Relaxed structures: Mn2CoO6

One point defect at a time was put into a sheet of Mn2CoO6: O vacancy (next to 1 Co and 2 Mn); Co-on-Mn antisite. The perfect cell has 27 atoms. Its lattice was held, and the atoms relaxed.

A sheet of Mn2CoO6, spin-polarized, relaxed in HSE06:
27
Lattice="-4.2505 7.3302 0 -4.2505 -7.3302 0 0 0 14.9493" pbc="T T F"
O -4.251 -5.724 6.542
O -5.667 -3.254 6.535
O -2.834 -3.254 6.535
O -7.084 -0.792 6.549
O -4.251 -0.792 6.549
O -1.417 -0.792 6.549
O -5.667 1.607 6.542
O -2.834 1.607 6.542
O -4.251 4.076 6.535
Mn -7.084 -2.43 7.473
Mn -4.251 -2.43 7.473
Mn -1.417 -2.43 7.473
Co -5.667 0 7.475
Co -2.834 0 7.475
Co 0 0 7.475
Mn -7.084 2.43 7.476
Mn -4.251 2.43 7.476
Mn -1.417 2.43 7.476
O -4.251 -4.076 8.414
O -5.667 -1.607 8.407
O -2.834 -1.607 8.407
O -7.084 0.792 8.4
O -4.251 0.792 8.4
O -1.417 0.792 8.4
O -5.667 3.254 8.414
O -2.834 3.254 8.414
O -4.251 5.724 8.407

A neutral O vacancy (next to 1 Co and 2 Mn) in a sheet of Mn2CoO6, 27-atom cell, spin-polarized, not the ground state, relaxed in PBEsol:
26
Lattice="-4.2369 7.2945 0 -4.2369 -7.2945 0 0 0 14.9493" pbc="T T F"
O -4.234 -5.676 6.528
O -5.67 -3.24 6.501
O -5.652 1.619 6.528
O -2.825 1.674 6.474
O -4.216 4.054 6.501
O -2.825 -3.19 6.551
O -7.061 -0.785 6.564
O -4.217 -0.802 6.581
O -1.432 -0.802 6.581
Mn -4.3 -2.448 7.412
Co -2.825 0.025 7.402
Mn -5.587 4.847 7.412
Mn -7.061 -2.403 7.512
Co -8.472 -0.001 7.492
Co -5.651 -0.001 7.492
Mn -7.061 2.405 7.484
Mn -4.234 2.4 7.485
Mn -1.415 2.4 7.485
O -4.244 -4.033 8.429
O -5.628 -1.629 8.443
O -7.061 0.794 8.423
O -4.211 0.77 8.393
O -1.438 0.77 8.393
O -2.825 3.234 8.44
O -5.642 3.262 8.429
O -4.258 5.666 8.443

A neutral O vacancy (next to 1 Co and 2 Mn) in a sheet of Mn2CoO6, 27-atom cell, spin-polarized, not the ground state, relaxed in r2SCAN:
26
Lattice="-4.262 7.3339 0 -4.262 -7.3339 0 0 0 14.9493" pbc="T T F"
O -4.261 -5.708 6.532
O -5.703 -3.247 6.488
O -5.684 1.626 6.532
O -2.841 1.719 6.463
O -4.242 4.086 6.488
O -2.841 -3.198 6.569
O -7.103 -0.789 6.58
O -4.23 -0.832 6.586
O -1.453 -0.832 6.586
Mn -4.358 -2.476 7.395
Co -2.841 0.028 7.436
Mn -5.587 4.858 7.395
Mn -7.103 -2.42 7.51
Co -8.519 0.001 7.491
Co -5.687 0.001 7.491
Mn -7.103 2.423 7.485
Mn -4.252 2.401 7.481
Mn -1.431 2.401 7.481
O -4.274 -4.054 8.422
O -5.665 -1.651 8.436
O -7.103 0.8 8.412
O -4.24 0.802 8.413
O -1.442 0.802 8.413
O -5.671 3.28 8.422
O -2.841 3.252 8.432
O -4.28 5.683 8.436

A neutral Co-on-Mn antisite in a sheet of Mn2CoO6, 27-atom cell, spin-polarized, not the ground state, relaxed in HSE06:
27
Lattice="-4.2505 7.3302 0 -4.2505 -7.3302 0 0 0 14.9493" pbc="T T F"
O -4.251 -5.722 6.543
O -5.652 -3.246 6.544
O -2.849 -3.246 6.544
O -5.668 1.607 6.543
O -2.833 1.607 6.543
O -4.251 4.077 6.537
O -7.08 -0.792 6.551
O -4.251 -0.816 6.562
O -1.421 -0.792 6.551
Co -4.251 -7.328 7.474
Mn -7.077 -2.43 7.473
Co -4.251 -2.434 7.475
Mn -1.424 -2.43 7.473
Co -5.664 -0.005 7.474
Co -2.837 -0.005 7.474
Mn -7.087 2.435 7.477
Mn -4.251 2.431 7.475
Mn -1.414 2.435 7.477
O -4.251 -4.062 8.407
O -5.647 -1.615 8.397
O -2.854 -1.615 8.397
O -7.085 0.794 8.399
O -4.251 0.788 8.397
O -1.416 0.794 8.399
O -5.669 3.256 8.412
O -2.832 3.256 8.412
O -4.251 5.724 8.405

A neutral Co-on-Mn antisite in a sheet of Mn2CoO6, 27-atom cell, spin-polarized, not the ground state, relaxed in PBEsol (doubtful):
27
Lattice="-4.2369 7.2945 0 -4.2369 -7.2945 0 0 0 14.9493" pbc="T T F"
O -4.237 -5.685 6.51
O -5.639 -3.229 6.545
O -2.835 -3.229 6.545
O -5.65 1.614 6.507
O -2.823 1.614 6.507
O -4.237 4.065 6.524
O -7.061 -0.781 6.553
O -4.237 -0.81 6.597
O -1.412 -0.781 6.553
Mn -7.055 -2.412 7.485
Co -4.237 -2.426 7.489
Mn -1.419 -2.412 7.485
Co -5.651 -0.001 7.48
Co -2.822 -0.001 7.48
Co 0 0.001 7.482
Mn -7.065 2.419 7.46
Mn -4.237 2.415 7.451
Mn -1.409 2.419 7.46
O -4.237 -4.056 8.404
O -5.629 -1.615 8.413
O -2.845 -1.615 8.413
O -7.067 0.788 8.404
O -4.237 0.782 8.393
O -1.407 0.788 8.404
O -5.648 3.234 8.416
O -2.826 3.234 8.416
O -4.237 5.68 8.441

A neutral Co-on-Mn antisite in a sheet of Mn2CoO6, 27-atom cell, spin-polarized, not the ground state, relaxed in r2SCAN:
27
Lattice="-4.262 7.3339 0 -4.262 -7.3339 0 0 0 14.9493" pbc="T T F"
O -4.262 -5.722 6.526
O -5.674 -3.246 6.532
O -2.85 -3.246 6.532
O -7.097 -0.789 6.538
O -4.262 -0.828 6.545
O -1.427 -0.789 6.538
O -5.683 1.606 6.53
O -2.841 1.606 6.53
O -4.262 4.079 6.528
Co -4.262 -7.327 7.475
Mn -7.095 -2.429 7.475
Co -4.262 -2.432 7.474
Mn -1.429 -2.429 7.475
Co -5.681 -0.01 7.472
Co -2.843 -0.01 7.472
Mn -7.106 2.435 7.477
Mn -4.262 2.429 7.476
Mn -1.418 2.435 7.477
O -4.262 -4.063 8.417
O -5.665 -1.613 8.414
O -2.859 -1.613 8.414
O -7.108 0.799 8.413
O -4.262 0.779 8.407
O -1.416 0.799 8.413
O -5.682 3.256 8.425
O -2.842 3.256 8.425
O -4.262 5.73 8.418
